Relaxed structures: SiGe5

One point defect at a time was put into SiGe5: Ge vacancy (site 3 of 3); Si vacancy; Ge-on-Si antisite. The perfect cell has 30 atoms. Its lattice was held, and the atoms relaxed.

A neutral Ge vacancy (site 3 of 3) in SiGe5 (I-4m2), 30-atom cell, relaxed in PBEsol (GPAW):
29
Lattice="-7.9926 3.9963 0 -3.9963 -7.9926 0 -1.9982 5.9945 8.4307" pbc="T T T"
Ge -7.993 -3.996 0.03
Ge -10.031 -4.031 1.423
Ge -5.954 -3.962 1.423
Ge -9.959 -0.031 1.424
Ge -5.994 0 1.419
Ge -2.03 0.031 1.424
Ge -9.991 1.998 2.843
Ge -9.95 -2.04 2.913
Ge -6.082 -2.004 2.931
Ge -5.907 2.004 2.931
Ge -2.039 2.04 2.913
Si -4.007 -1.979 4.215
Si -7.982 1.979 4.215
Si -7.993 5.994 4.229
Si -8.02 -2.243 4.453
Si -3.969 2.243 4.453
Ge -8.022 -0.057 5.572
Ge -12.109 0.015 5.612
Ge -3.967 0.057 5.572
Ge -7.872 3.982 5.612
Ge -5.546 3.994 6.694
Ge -2.447 3.998 6.694
Ge -10.049 -0.012 7.034
Ge -5.994 0 7.026
Ge -9.933 4.008 7.034
Ge -5.942 2.077 8.362
Ge -5.984 5.886 8.358
Ge -2.051 5.916 8.362
Ge -10.002 6.103 8.358

A neutral Si vacancy in SiGe5 (I-4m2), 30-atom cell, relaxed in PBEsol (GPAW):
{"group": "I-4", "cell": {"a": 8.936, "c": 16.861}, "sites": [["Ge", "2a", 0, 0, 0], ["Ge", "4e", 0, 0, 0.3312], ["Ge", "4f", 0, 0.5, 0.5832], ["Ge", "8g", 0.0877, 0.3286, 0.1849], ["Ge", "8g", 0.0913, 0.795, 0.0887], ["Ge", "8g", 0.0982, 0.2985, 0.8316], ["Ge", "8g", 0.0991, 0.7924, 0.4123], ["Ge", "8g", 0.1043, 0.2989, 0.4997], ["Si", "8g", 0.1062, 0.8016, 0.751]]}

A neutral Ge-on-Si antisite in SiGe5 (I-4m2), 30-atom cell, relaxed in PBEsol (GPAW):
{"group": "I-4", "cell": {"a": 8.936, "c": 16.861}, "sites": [["Ge", "2a", 0, 0, 0], ["Ge", "2c", 0, 0.5, 0.25], ["Ge", "4e", 0, 0, 0.331], ["Ge", "4f", 0, 0.5, 0.5845], ["Ge", "8g", 0.0993, 0.3003, 0.4997], ["Ge", "8g", 0.1006, 0.8005, 0.0841], ["Ge", "8g", 0.1008, 0.8007, 0.4159], ["Ge", "8g", 0.1008, 0.3005, 0.8308], ["Ge", "8g", 0.1015, 0.2964, 0.1678], ["Si", "8g", 0.0986, 0.7999, 0.75]]}
